Relaxed structures: AgCuAl2

Biaxial strain was applied to AgCuAl2 in the (11-20) plane. Positive strain is tensile. The atoms and the rest of the lattice relaxed, so that the only stress is the imposed one.

AgCuAl2 (R3m), -2% biaxial strain in the (11-20) plane, relaxed in PBE (VASP):
{"group": "Cm", "cell": {"a": 4.898, "b": 2.958, "c": 8.63, "beta": 100.91}, "sites": [["Ag", "2a", 0.242, 0, 0.7439], ["Al", "2a", 0.2617, 0.5, 0.2657], ["Al", "2a", 0.4963, 0.5, 0.0012], ["Cu", "2a", 0, 0.5, 0.4891]]}

AgCuAl2 (R3m), -1% biaxial strain in the (11-20) plane, relaxed in PBE (VASP):
{"group": "Cm", "cell": {"a": 4.948, "b": 2.914, "c": 8.718, "beta": 100.91}, "sites": [["Ag", "2a", 0.2452, 0, 0.7437], ["Al", "2a", 0.2579, 0.5, 0.2659], ["Al", "2a", 0.4991, 0.5, 0.0014], ["Cu", "2a", 0.4978, 0, 0.489]]}

AgCuAl2 (R3m), +1% biaxial strain in the (11-20) plane, relaxed in PBE (VASP):
{"group": "Cm", "cell": {"a": 5.048, "b": 2.861, "c": 8.894, "beta": 100.91}, "sites": [["Ag", "2a", 0.2496, 0.5, 0.2567], ["Al", "2a", 0.2472, 0, 0.7339], ["Al", "2a", 0.4978, 0.5, 0.9981], ["Cu", "2a", 0.0054, 0.5, 0.5113]]}

AgCuAl2 (R3m), +2% biaxial strain in the (11-20) plane, relaxed in PBE (VASP):
{"group": "Cm", "cell": {"a": 5.098, "b": 2.836, "c": 8.982, "beta": 100.91}, "sites": [["Ag", "2a", 0.2468, 0.5, 0.2571], ["Al", "2a", 0.25, 0, 0.7335], ["Al", "2a", 0.4959, 0.5, 0.998], ["Cu", "2a", 0.0073, 0.5, 0.5113]]}

AgCuAl2 (R3m), +2% biaxial strain in the (11-20) plane, relaxed in r2SCAN (VASP):
{"group": "Cm", "cell": {"a": 5.029, "b": 2.8, "c": 8.921, "beta": 100.83}, "sites": [["Ag", "2a", 0.2469, 0.5, 0.258], ["Al", "2a", 0.2498, 0, 0.7333], ["Al", "2a", 0.4959, 0.5, 0.9976], ["Cu", "2a", 0.0073, 0.5, 0.511]]}

AgCuAl2 (R3m), +2% biaxial strain in the (11-20) plane, other dimensions held, relaxed in PBE (VASP):
{"group": "Cm", "cell": {"a": 5.098, "b": 2.886, "c": 8.982, "beta": 100.91}, "sites": [["Ag", "2a", 0.2507, 0, 0.7429], ["Al", "2a", 0.0023, 0, 0.0019], ["Al", "2a", 0.2527, 0.5, 0.2668], ["Cu", "2a", 0.4942, 0, 0.4884]]}
